Relaxed structures: Mg2Cd5S5Se2

In Mg2Cd5S5Se2, every Cd atom was replaced by Zn, Hg or Pb. Each began in the structure of Mg2Cd5S5Se2, and the atoms and the lattice relaxed within its symmetry.

Mg2Cd5S5Se2 (Cm), relaxed in PBEsol (VASP):
{"group": "Cm", "cell": {"a": 13.713, "b": 4.148, "c": 12.378, "beta": 95.44}, "sites": [["Cd", "2a", 0.1377, 0, 0.5673], ["Cd", "2a", 0.2046, 0.5, 0.8595], ["Cd", "2a", 0.2871, 0, 0.1388], ["Cd", "2a", 0.3623, 0.5, 0.4147], ["Cd", "2a", 0.4308, 0, 0.7186], ["Mg", "2a", 0.002, 0, 0.016], ["Mg", "2a", 0.0749, 0.5, 0.285], ["S", "2a", 0.0415, 0, 0.3819], ["S", "2a", 0.1068, 0.5, 0.676], ["S", "2a", 0.1706, 0, 0.9673], ["S", "2a", 0.2467, 0.5, 0.2435], ["S", "2a", 0.4686, 0, 0.1133], ["Se", "2a", 0.3236, 0, 0.532], ["Se", "2a", 0.3929, 0.5, 0.836]]}

Mg2Zn5S5Se2 (Cm), relaxed in PBEsol (VASP):
{"group": "Cm", "cell": {"a": 12.95, "b": 3.901, "c": 11.718, "beta": 96.1}, "sites": [["Mg", "2a", 0.004, 0, 0.0059], ["Mg", "2a", 0.0757, 0.5, 0.2949], ["S", "2a", 0.034, 0, 0.4043], ["S", "2a", 0.1062, 0.5, 0.6817], ["S", "2a", 0.1845, 0, 0.9631], ["S", "2a", 0.2541, 0.5, 0.2413], ["S", "2a", 0.4636, 0, 0.1149], ["Se", "2a", 0.3156, 0, 0.5283], ["Se", "2a", 0.3902, 0.5, 0.8156], ["Zn", "2a", 0.1368, 0, 0.5794], ["Zn", "2a", 0.2102, 0.5, 0.8577], ["Zn", "2a", 0.2882, 0, 0.1395], ["Zn", "2a", 0.3562, 0.5, 0.4173], ["Zn", "2a", 0.4305, 0, 0.7063]]}

Mg2Hg5S5Se2 (Cm), relaxed in PBEsol (VASP):
{"group": "Cm", "cell": {"a": 13.768, "b": 4.186, "c": 12.458, "beta": 95.32}, "sites": [["Hg", "2a", 0.1393, 0, 0.5661], ["Hg", "2a", 0.2021, 0.5, 0.859], ["Hg", "2a", 0.287, 0, 0.138], ["Hg", "2a", 0.3632, 0.5, 0.4135], ["Hg", "2a", 0.4307, 0, 0.7213], ["Mg", "2a", 0.0008, 0, 0.0178], ["Mg", "2a", 0.0745, 0.5, 0.2851], ["S", "2a", 0.043, 0, 0.3799], ["S", "2a", 0.1067, 0.5, 0.6745], ["S", "2a", 0.1688, 0, 0.9675], ["S", "2a", 0.2463, 0.5, 0.2433], ["S", "2a", 0.4695, 0, 0.1135], ["Se", "2a", 0.3261, 0, 0.5325], ["Se", "2a", 0.392, 0.5, 0.838]]}

Mg2Pb5S5Se2 (Cm), relaxed in PBEsol (VASP):
{"group": "Cm", "cell": {"a": 17.891, "b": 4.057, "c": 9.97, "beta": 111.19}, "sites": [["Mg", "2a", 0.4139, 0, 0.2276], ["Mg", "2a", 0.4744, 0.5, 0.9532], ["Pb", "2a", 0.0474, 0.5, 0.6532], ["Pb", "2a", 0.1163, 0, 0.3494], ["Pb", "2a", 0.203, 0.5, 0.101], ["Pb", "2a", 0.2733, 0, 0.8172], ["Pb", "2a", 0.347, 0.5, 0.5227], ["S", "2a", 0.0321, 0.5, 0.1351], ["S", "2a", 0.2896, 0, 0.3081], ["S", "2a", 0.3491, 0.5, 0.0398], ["S", "2a", 0.4174, 0, 0.7668], ["S", "2a", 0.4782, 0.5, 0.4112], ["Se", "2a", 0.1123, 0, 0.8816], ["Se", "2a", 0.1959, 0.5, 0.583]]}

Mg2Pb5S5Se2 (Cm), held on the lattice of Mg2Cd5S5Se2, relaxed in r2SCAN (VASP):
{"group": "Cm", "cell": {"a": 13.805, "b": 4.169, "c": 12.465, "beta": 95.4}, "sites": [["Mg", "2a", 0.0619, 0, 0.0062], ["Mg", "2a", 0.2246, 0.5, 0.1327], ["Pb", "2a", 0.0869, 0.5, 0.7284], ["Pb", "2a", 0.1348, 0, 0.4272], ["Pb", "2a", 0.3304, 0, 0.8984], ["Pb", "2a", 0.3771, 0.5, 0.588], ["Pb", "2a", 0.3793, 0, 0.2876], ["S", "2a", 0.1481, 0.5, 0.9518], ["S", "2a", 0.164, 0, 0.1939], ["S", "2a", 0.2669, 0.5, 0.3977], ["S", "2a", 0.4485, 0.5, 0.8356], ["S", "2a", 0.4942, 0, 0.5048], ["Se", "2a", 0.2256, 0, 0.6757], ["Se", "2a", 0.4076, 0.5, 0.1221]]}

Mg2Pb5S5Se2 (Cm), held on the lattice of Mg2Cd5S5Se2, relaxed in PBEsol (VASP):
{"group": "Cm", "cell": {"a": 13.713, "b": 4.148, "c": 12.378, "beta": 95.44}, "sites": [["Mg", "2a", 0.0657, 0, 0.0034], ["Mg", "2a", 0.2228, 0.5, 0.1392], ["Pb", "2a", 0.085, 0.5, 0.729], ["Pb", "2a", 0.1338, 0, 0.4342], ["Pb", "2a", 0.3327, 0, 0.9066], ["Pb", "2a", 0.3735, 0.5, 0.5886], ["Pb", "2a", 0.3779, 0, 0.2884], ["S", "2a", 0.1563, 0.5, 0.9489], ["S", "2a", 0.1571, 0, 0.1952], ["S", "2a", 0.2667, 0.5, 0.3919], ["S", "2a", 0.4517, 0.5, 0.832], ["S", "2a", 0.4937, 0, 0.5025], ["Se", "2a", 0.2272, 0, 0.6744], ["Se", "2a", 0.4058, 0.5, 0.1157]]}
